Li2Ga2O3Te (C2)

Li2Ga2O3Te was modelled from Cu2Ga2S3Te (C2) by replacing Cu by Li, then replacing S by O.

Method
PBEsol: plane-wave DFT (VASP), gave the structure
HSE06: hybrid DFT (VASP), relaxed for itself
SevenNet-0: machine-learned potential, relaxed for itself
RS-DDH: dielectric-dependent hybrid DFT (VASP), at the PBEsol geometry

Computing times, on virtual CPUs of a shared Intel Xeon server
Method | k-points | One run
PBEsol (VASP) | 5×5×5 | 1.8 min on 1 CPU
RS-DDH (VASP) | 3×3×3 | 2.4 min on 6 CPUs
HSE06 (VASP) | 3×3×3 | 1.7 min on 16 CPUs
SevenNet-0 | n/a | under 1 s on 1 CPU
One run is the wall time to compute the 8-atom cell from scratch, at fixed geometry with those k-points, plus any analysis of its bands, orbitals and charges, which differs between methods. One run of RS-DDH (VASP) leaves out the run for its permittivity. Semilocal runs correct the energies, forces and stresses of HSE06 (VASP) for a coarse k-mesh, and a single run's time leaves them out.

An atom moved by 1.2 Å as the cell relaxed, so its bonds may not be those that it was built with. The cell's proportions changed by 60% as it relaxed. Spin-orbit coupling is left out of the properties listed below, though the crystal holds Te. RS-DDH is a range-separated dielectric-dependent hybrid on PBE, with a quarter of exact exchange within the Thomas-Fermi range and a share 1/ε∞ beyond it. By the cell's electronic permittivity in PBEsol, 1/ε∞ is 22.9%. The HSE06 k-mesh is coarse, which can put its gap about 0.05 eV off.

Structure
Monoclinic, C2 (No. 5), with a = 8.861 Å, b = 5.188 Å, c = 6.674 Å, β = 116.7°
O 2b (0, 0.730, 1/2), 4c (0.168, 0.211, 0.530)
Li 4c (0.069, 0.043, 0.695)
Ga 4c (0.366, 0.040, 0.593)
Te 2a (0, 0.355, 0)

Ga has 3 O at 1.84 to 1.86 and 1 Te at 2.61 Å.

Stability
At 0 K, PBEsol finds no imaginary vibration at the zone centre.

Properties
Band gap (eV): PBEsol gives 1.88, HSE06 gives 2.95, RS-DDH gives 3.56
Formation energy (eV/atom): PBEsol gives −1.599, HSE06 gives −1.671, SevenNet-0 gives −1.567
Volume per atom (Å³): PBEsol gives 17.12, HSE06 gives 17.26, SevenNet-0 gives 17.97
Mean static permittivity: PBEsol gives 12.3
Bulk modulus (GPa): PBEsol gives 54, SevenNet-0 gives 45
Harmonic-mean electron mass (m_e): PBEsol gives 0.340, HSE06 gives 0.350
Harmonic-mean hole mass (m_e): HSE06 gives 1.36
Long-wavelength refractive index: PBEsol gives 2.09
Shear modulus (GPa): PBEsol gives 13, SevenNet-0 gives 16

In PBEsol the gap is nearly direct; the valence edge is mainly Te p.